Relaxed structures: CdTe

Hydrostatic pressure was applied to CdTe. The atoms and the lattice relaxed at each pressure.

CdTe (F-43m), relaxed in PBE (CP2K):
{"group": "F-43m", "cell": {"a": 6.652}, "sites": [["Cd", "4a", 0, 0, 0], ["Te", "4c", 0.25, 0.25, 0.25]]}

CdTe (F-43m), at 1 GPa, relaxed in PBEsol (VASP):
{"group": "F-43m", "cell": {"a": 6.444}, "sites": [["Cd", "4a", 0, 0, 0], ["Te", "4c", 0.25, 0.25, 0.25]]}

CdTe (F-43m), at 1 GPa, relaxed in PBE (CP2K):
{"group": "F-43m", "cell": {"a": 6.593}, "sites": [["Cd", "4a", 0, 0, 0], ["Te", "4c", 0.25, 0.25, 0.25]]}
